Relaxed structures: Y2O3

In Y2O3, one O atom in 24 was replaced by H or As. All runs used one cell of 40 atoms, in which the atoms and the lattice relaxed.

Y2O3 (Ia-3), relaxed in HSE06:
{"group": "Ia-3", "cell": {"a": 10.588}, "sites": [["O", "48e", 0.1094, 0.1516, 0.6199], ["Y", "8b", 0.25, 0.25, 0.25], ["Y", "24d", 0, 0.25, 0.4672]]}

Y2O3 (Ia-3), relaxed in r2SCAN+D3(BJ)-ATM:
{"group": "Ia-3", "cell": {"a": 10.589}, "sites": [["O", "48e", 0.1091, 0.1517, 0.6202], ["Y", "8b", 0.25, 0.25, 0.25], ["Y", "24d", 0, 0.25, 0.4675]]}

H substituting for O in Y2O3 (Ia-3), 1 in 24, spin-polarized, relaxed in HSE06:
40
Lattice="-5.2995 5.303 5.3132 5.3084 -5.2791 5.2982 5.2933 5.2729 -5.2893" pbc="T T T"
Y 4.946 5.252 -2.644
Y 2.579 7.865 -2.568
O 6.439 1.62 -1.256
O 4.048 3.682 -1.265
O 1.613 1.313 -1.148
O 3.748 6.547 -1.126
Y 7.936 0.312 0.008
Y 2.63 5.027 0.025
Y 5.284 2.662 0.347
Y 0.07 7.857 0.303
O 3.697 1.288 1.187
O 1.149 3.716 1.215
O -1.182 1.58 1.293
O 1.682 6.572 1.289
O 1.283 -1.16 1.604
O 6.561 1.134 1.566
O 4.015 4.169 1.617
O -1.246 6.416 1.594
Y 2.622 2.665 2.64
Y -2.567 7.847 2.613
Y 2.675 -2.609 2.674
Y 4.956 0.108 2.702
Y 0.355 5.292 2.672
H 6.569 -1.281 3.581
O 1.263 1.148 3.689
O -1.282 4.134 3.716
O 4.027 6.451 3.745
O 4.036 1.683 4.033
O 6.464 3.755 4.054
O 1.591 4.032 4.128
O 3.785 -1.24 4.167
Y 5.264 -2.692 5.012
Y 0.004 2.666 4.978
Y 2.646 0.346 5.293
Y -2.632 4.967 5.328
O 1.598 -1.269 6.469
O 3.705 3.997 6.469
O 1.194 1.61 6.579
O -1.136 3.724 6.604
Y 0.345 0.027 7.958

H substituting for O in Y2O3 (Ia-3), 1 in 24, spin-polarized, relaxed in PBEsol:
40
Lattice="-5.2747 5.2798 5.2909 5.2847 -5.2548 5.2758 5.2694 5.2494 -5.2657" pbc="T T T"
Y 4.925 5.23 -2.631
Y 2.571 7.837 -2.56
O 6.409 1.608 -1.254
O 4.031 3.668 -1.261
O 1.604 1.314 -1.143
O 3.727 6.521 -1.119
Y 7.9 0.31 0.01
Y 2.625 4.997 0.029
Y 5.263 2.649 0.346
Y 0.066 7.829 0.308
O 3.684 1.283 1.179
O 1.146 3.697 1.22
O -1.176 1.572 1.29
O 1.668 6.544 1.274
O 1.278 -1.153 1.595
O 6.535 1.132 1.563
O 3.995 4.15 1.61
O -1.245 6.387 1.586
Y 2.614 2.65 2.632
Y -2.56 7.818 2.601
Y 2.662 -2.599 2.662
Y 4.934 0.095 2.682
Y 0.353 5.267 2.66
H 6.548 -1.243 3.591
O 1.261 1.142 3.676
O -1.278 4.118 3.701
O 4.005 6.421 3.73
O 4.031 1.667 4.014
O 6.435 3.741 4.036
O 3.764 -1.238 4.146
O 1.586 4.01 4.114
Y 5.242 -2.673 4.992
Y 0.004 2.654 4.958
Y 2.637 0.343 5.271
Y -2.621 4.947 5.304
O 1.59 -1.265 6.441
O 3.696 3.976 6.436
O 1.186 1.6 6.552
O -1.134 3.708 6.577
Y 0.342 0.03 7.925

H substituting for O in Y2O3 (Ia-3), 1 in 24, spin-polarized, relaxed in r2SCAN:
40
Lattice="-5.3103 5.3143 5.3257 5.3183 -5.2894 5.3088 5.3052 5.2843 -5.3008" pbc="T T T"
Y 4.96 5.263 -2.649
Y 2.586 7.884 -2.574
O 6.451 1.625 -1.261
O 4.058 3.691 -1.269
O 1.618 1.318 -1.148
O 3.756 6.565 -1.125
Y 7.953 0.311 0.007
Y 2.634 5.038 0.022
Y 5.295 2.668 0.345
Y 0.07 7.876 0.303
O 3.705 1.292 1.188
O 1.149 3.724 1.22
O -1.183 1.583 1.299
O 1.686 6.588 1.29
O 1.287 -1.16 1.607
O 6.576 1.137 1.569
O 4.021 4.18 1.619
O -1.25 6.426 1.597
Y 2.628 2.671 2.646
Y -2.572 7.864 2.62
Y 2.68 -2.614 2.68
Y 4.97 0.107 2.708
Y 0.354 5.304 2.679
H 6.585 -1.279 3.589
O 1.267 1.149 3.696
O -1.286 4.146 3.724
O 4.033 6.463 3.752
O 4.048 1.687 4.041
O 6.475 3.765 4.061
O 1.596 4.039 4.14
O 3.791 -1.243 4.179
Y 5.275 -2.697 5.025
Y 0.003 2.672 4.992
Y 2.651 0.345 5.304
Y -2.637 4.98 5.341
O 1.601 -1.272 6.481
O 3.714 4.003 6.477
O 1.193 1.615 6.594
O -1.135 3.732 6.622
Y 0.341 0.029 7.975

H substituting for O in Y2O3 (Ia-3), 1 in 24, spin-polarized, relaxed in r2SCAN+D3(BJ)-ATM:
40
Lattice="-5.2994 5.3028 5.3156 5.3066 -5.2779 5.2978 5.295 5.2734 -5.2906" pbc="T T T"
Y 4.951 5.252 -2.644
Y 2.582 7.868 -2.57
O 6.437 1.623 -1.26
O 4.051 3.682 -1.267
O 1.616 1.316 -1.145
O 3.748 6.55 -1.123
Y 7.937 0.31 0.006
Y 2.627 5.027 0.02
Y 5.284 2.663 0.343
Y 0.07 7.86 0.303
O 3.697 1.29 1.184
O 1.145 3.717 1.219
O -1.179 1.581 1.297
O 1.683 6.575 1.286
O 1.285 -1.156 1.604
O 6.564 1.132 1.566
O 4.011 4.173 1.615
O -1.248 6.412 1.594
Y 2.622 2.665 2.64
Y -2.569 7.848 2.615
Y 2.675 -2.607 2.675
Y 4.963 0.105 2.703
Y 0.353 5.292 2.674
H 6.571 -1.275 3.584
O 1.265 1.145 3.689
O -1.284 4.138 3.715
O 4.024 6.449 3.743
O 4.04 1.685 4.032
O 6.46 3.757 4.052
O 1.593 4.03 4.133
O 3.783 -1.241 4.171
Y 5.265 -2.69 5.015
Y 0.003 2.667 4.983
Y 2.645 0.344 5.294
Y -2.632 4.971 5.33
O 1.598 -1.271 6.467
O 3.707 3.995 6.464
O 1.188 1.611 6.582
O -1.131 3.725 6.611
Y 0.338 0.028 7.958
